Relaxed structures: Cs3Sb

Biaxial strain was applied to Cs3Sb in the (110) plane. Positive strain is tensile. The atoms and the rest of the lattice relaxed, so that the only stress is the imposed one.

Cs3Sb (Fm-3m), +0.8% biaxial strain in the (110) plane, relaxed in PBE (VASP):
{"group": "Immm", "cell": {"a": 6.581, "b": 6.663, "c": 9.424}, "sites": [["Cs", "2c", 0, 0, 0.5], ["Cs", "4j", 0, 0.5, 0.2508], ["Sb", "2a", 0, 0, 0]]}

Cs3Sb (Fm-3m), +1.6% biaxial strain in the (110) plane, relaxed in PBE (VASP):
{"group": "Immm", "cell": {"a": 6.551, "b": 6.716, "c": 9.498}, "sites": [["Cs", "2c", 0, 0, 0.5], ["Cs", "4j", 0, 0.5, 0.2518], ["Sb", "2a", 0, 0, 0]]}

Cs3Sb (Fm-3m), +2.4% biaxial strain in the (110) plane, relaxed in PBE (VASP):
{"group": "Immm", "cell": {"a": 6.521, "b": 6.769, "c": 9.573}, "sites": [["Cs", "2c", 0, 0, 0.5], ["Cs", "4j", 0, 0.5, 0.2529], ["Sb", "2a", 0, 0, 0]]}

Cs3Sb (Fm-3m), +2.4% biaxial strain in the (110) plane, other dimensions held, relaxed in PBE (VASP):
{"group": "Immm", "cell": {"a": 6.611, "b": 6.769, "c": 9.573}, "sites": [["Cs", "2c", 0, 0, 0.5], ["Cs", "4j", 0, 0.5, 0.252], ["Sb", "2a", 0, 0, 0]]}
